Monoclinic YAl4InN6 from first principles

This crystal was modelled from YSc4InN6 (C2/m; itself made from ScN by substitution) by replacing Sc by Al.

How was it computed?
VASP relaxed the cell in LDA, with PBE PAW potentials (N, Al, Y_sv, In_d), a 520 eV cutoff, Gaussian smearing of 0.02 eV. A copy was also relaxed with the machine-learned potential PET-OMat-S.

Computing times, on virtual CPUs of a shared server
Method | k-points | One run
LDA (VASP) | 7×5×7 | 2.2 min on 2 CPUs
PET-OMat-S | n/a | under 1 s on 1 CPU
One run is the wall time to compute the 12-atom cell from scratch, at fixed geometry with those k-points, plus any analysis of its bands, orbitals and charges, which differs between methods.

In LDA, the valence edge lies off the points of symmetry and was only roughly located, which at times puts the hole mass 10% or more off.

What does the calculation predict?
Property | Method and value
Band gap (eV) | LDA gives 1.82
Formation energy (eV/atom) | LDA gives −1.286, PET-OMat-S gives −0.945
Volume per atom (Å³) | LDA gives 9.76, PET-OMat-S gives 10.18
Bulk modulus (GPa) | PET-OMat-S gives 208
Harmonic-mean electron mass (m_e) | LDA gives 0.554
Harmonic-mean hole mass (m_e) | LDA gives 0.80

In LDA the gap is indirect; the valence edge is mainly N p; the conduction edge is mainly Y d.

What is known of its stability?
At 0 K, PET-OMat-S finds no imaginary vibration in a supercell of 48 atoms.

Where are the atoms?
The crystal is monoclinic (C2/m). Its primitive cell in POSCAR format:
YAl4InN6
1.0
0 3.0243 0
-1.7386 0 4.8804
7.9244 -1.5122 0.0352
N Al Y In
6 4 1 1
Direct
0.9003 0.5603 0.8007
0.4005 0.071 0.801
0.2488 0.2511 0.4976
0.7512 0.7489 0.5024
0.5995 0.929 0.199
0.0997 0.4397 0.1993
0.3265 0.6572 0.653
0.8277 0.1601 0.6554
0.6735 0.3428 0.347
0.1723 0.8399 0.3446
0 0 0
0.5 0.5 0

Y has 6 N at 2.30 Å; Al has 6 N at 2.01 to 2.11 Å; In has 6 N at 2.26 to 2.28 Å.